Relaxed structures: CuAl

The crystal structure of CuAl was changed from Cmcm to CsCl type, P-6m2 or CuPt type. The composition was held, and the atoms and the lattice relaxed within each structure's symmetry.

CuAl (Cmcm), relaxed in N12 (VASP):
{"group": "Cmcm", "cell": {"a": 2.839, "b": 9.478, "c": 4.02}, "sites": [["Al", "4c", 0, 0.3426, 0.75], ["Cu", "4c", 0, 0.077, 0.75]]}

CuAl (Pm-3m), unstable to distortion according to a learned potential, relaxed in r2SCAN (VASP):
{"group": "Pm-3m", "cell": {"a": 2.956}, "sites": [["Al", "1a", 0, 0, 0], ["Cu", "1b", 0.5, 0.5, 0.5]]}

CuAl (Pm-3m), unstable to distortion according to a learned potential, relaxed in N12 (VASP):
{"group": "Pm-3m", "cell": {"a": 2.942}, "sites": [["Al", "1a", 0, 0, 0], ["Cu", "1b", 0.5, 0.5, 0.5]]}

CuAl (P-6m2), unstable to distortion according to a learned potential, relaxed in r2SCAN (VASP):
{"group": "P-6m2", "cell": {"a": 3.675, "c": 2.648}, "sites": [["Al", "1b", 0, 0, 0.5], ["Cu", "1e", "2/3", "1/3", 0]]}

CuAl (P-6m2), unstable to distortion according to a learned potential, relaxed in PBEsol (GPAW):
{"group": "P-6m2", "cell": {"a": 3.658, "c": 2.663}, "sites": [["Al", "1b", 0, 0, 0.5], ["Cu", "1e", "2/3", "1/3", 0]]}

CuAl (P-6m2), unstable to distortion according to a learned potential, relaxed in N12 (VASP) (doubtful: it relaxed to a cell whose proportions differ from the given one's by over 8%):
{"group": "P-6m2", "cell": {"a": 3.501, "c": 2.797}, "sites": [["Al", "1b", 0, 0, 0.5], ["Cu", "1e", "2/3", "1/3", 0]]}

CuAl (R-3m), relaxed in r2SCAN (VASP):
{"group": "R-3m", "cell": {"a": 2.74, "c": 12.283}, "sites": [["Al", "3a", 0, 0, 0], ["Cu", "3b", 0, 0, 0.5]]}

CuAl (R-3m), relaxed in N12 (VASP):
{"group": "R-3m", "cell": {"a": 2.735, "c": 12.445}, "sites": [["Al", "3a", 0, 0, 0], ["Cu", "3b", 0, 0, 0.5]]}
